NaLiNi2O4 (Imma)

The starting structure is that of LiNiO2 (C2/m), with the Li on one of its sites replaced by Na.

VASP relaxed the atoms and the lattice in PBE+U, with PBE PAW potentials (Li_sv, O, Na_pv, Ni_pv), a 520 eV cutoff, Gaussian smearing of 0.05 eV, U = 6.2 eV on Ni d and 5×5×5 k-points along the computed cell's own vectors. r2SCAN was run once at that geometry, with no U, from the same starting spins. The spins are collinear and spin–orbit coupling is left out, so no moment has an orbital part. An atom's moment is the part within a sphere round it, so the atoms' moments needn't add up to the cell's. In a test, such moments on V to Ni lay typically 0.2 to 0.4 μB from measured ordered moments. In a test, a search of spin orders like the one below ended with antiparallel spins for three in four known antiferromagnets, and with parallel ones for seven in eight ferromagnets.

Computing times, on virtual CPUs of a shared server
Method | k-points | Work | Runs | Total CPU time
PBE+U (VASP) | 5×5×5 | 1 cell of 16 atoms, relaxed | 14 | 4.6 h
r2SCAN (VASP) | 5×5×5 | 1 cell of 16 atoms, fixed geometry | 1 | 35 min
A total includes any relaxation, mostly from another method's geometry, and further runs for band edges, spin states, other properties or references, whose cells and meshes can differ.

In a metal, r2SCAN tends to overstate moments. The PBE+U formation energy is against the pure elements, each relaxed by the same method but with no U on Ni. It includes the fitted corrections of Wang et al. (2021) that the Materials Project uses: −0.687 eV for each O and −2.541 eV for each Ni. In a test on known compounds, such values lay typically 0.05 eV per atom from measured enthalpies, and over 0.18 in one case of ten. It doesn't show whether the crystal is stable against other compounds.

The crystal is orthorhombic, Imma (No. 74), with a = 5.887 Å, b = 6.073 Å, c = 8.383 Å. These and the sites are of the conventional cell, and the computed one has 16 atoms.

Element | Site | Position | Spin moment in PBE+U (μB) | Spin moment in r2SCAN (μB)
Li | 4b | 0, 0, 1/2 | 0.00 | 0.00
O | 8h | 0, 0.0374, 0.2488 | −0.13 | 0.06
O | 8i | 0.2383, 1/4, 0.0228 | −0.11 | 0.08
Na | 4d | 1/4, 1/4, 3/4 | 0.00 | 0.00
Ni | 4a | 0, 0, 0 | 1.68 | 1.55
Ni | 4c | 1/4, 1/4, 1/4 | 0.90 | 0.14

Net spin moment of the 16-atom cell: PBE+U gives 4.00 μB, r2SCAN gives 4.00 μB
Formation energy: PBE+U gives −1.409 eV/atom
Volume: PBE+U gives 9.37 Å³ per atom

In PBE+U the state given has parallel spins, and no gap or one of under 0.1 eV. Its spins started with sizes of 1 μB on Ni. The crystal was first relaxed from a start with parallel spins, and two other patterns of signs were then tried at that geometry. The first state is the one given. The nearest other had antiparallel spins that don't cancel, with a net moment of 2.89 μB for this cell, and lay 6 meV per atom of Ni above it. So small a difference leaves the true order open. The relaxation kept the symmetry of the atoms and their starting spins. Any distortions of under 0.02 Å were then averaged out. The crystal started in the space group C2/m and ended in Imma. r2SCAN reached another spin state than PBE+U did.